Relaxed structures: KNp2Se6

In KNp2Se6, one K atom in 4 was replaced by Cs or Ba. All runs used one cell of 36 atoms, in which the atoms and the lattice relaxed.

KNp2Se6 (Immm), spin-polarized, relaxed in PBEsol:
{"group": "Immm", "cell": {"a": 4.01, "b": 5.404, "c": 21.4}, "sites": [["K", "2a", 0, 0, 0], ["Np", "4j", 0, 0.5, 0.1829], ["Se", "4i", 0, 0, 0.2233], ["Se", "8l", 0, 0.2443, 0.3924]]}

Cs substituting for K in KNp2Se6 (Immm), 1 in 4, spin-polarized, relaxed in PBEsol:
{"group": "P-1", "cell": {"a": 9.683, "b": 9.683, "c": 11.427, "alpha": 89.19, "beta": 73.86, "gamma": 67.84}, "sites": [["Cs", "1a", 0, 0, 0], ["K", "1e", 0.5, 0.5, 0], ["K", "2i", 0.2506, 0.2505, 0], ["Np", "2i", 0.1126, 0.7957, 0.3676], ["Np", "2i", 0.1388, 0.4539, 0.6304], ["Np", "2i", 0.3613, 0.0461, 0.3697], ["Np", "2i", 0.388, 0.7035, 0.6325], ["Se", "2i", 0.0816, 0.3059, 0.4482], ["Se", "2i", 0.0823, 0.2274, 0.7768], ["Se", "2i", 0.0849, 0.7168, 0.7771], ["Se", "2i", 0.1651, 0.5297, 0.2194], ["Se", "2i", 0.1672, 0.9435, 0.5527], ["Se", "2i", 0.1718, 0.0264, 0.2229], ["Se", "2i", 0.3293, 0.475, 0.7811], ["Se", "2i", 0.3329, 0.5564, 0.4472], ["Se", "2i", 0.339, 0.9706, 0.7768], ["Se", "2i", 0.4156, 0.78, 0.2193], ["Se", "2i", 0.4189, 0.1949, 0.5519], ["Se", "2i", 0.4199, 0.2748, 0.2195]]}

Ba substituting for K in KNp2Se6 (Immm), 1 in 4, spin-polarized, relaxed in PBEsol:
{"group": "P-1", "cell": {"a": 9.68, "b": 9.68, "c": 11.103, "alpha": 73.35, "beta": 89.32, "gamma": 68.29}, "sites": [["Ba", "1a", 0, 0, 0], ["K", "1e", 0.5, 0.5, 0], ["K", "2i", 0.2545, 0.2544, 0], ["Np", "2i", 0.0454, 0.3639, 0.363], ["Np", "2i", 0.2047, 0.8866, 0.6352], ["Np", "2i", 0.2956, 0.6129, 0.3646], ["Np", "2i", 0.4545, 0.1359, 0.6372], ["Se", "2i", 0.0242, 0.172, 0.2107], ["Se", "2i", 0.0283, 0.6701, 0.2104], ["Se", "2i", 0.0553, 0.8321, 0.4468], ["Se", "2i", 0.1936, 0.4168, 0.5538], ["Se", "2i", 0.2226, 0.5824, 0.7851], ["Se", "2i", 0.2246, 0.0768, 0.7895], ["Se", "2i", 0.2763, 0.4212, 0.2147], ["Se", "2i", 0.2772, 0.919, 0.2107], ["Se", "2i", 0.306, 0.0831, 0.4462], ["Se", "2i", 0.4444, 0.6683, 0.5526], ["Se", "2i", 0.4714, 0.8309, 0.7853], ["Se", "2i", 0.475, 0.3301, 0.7851]]}
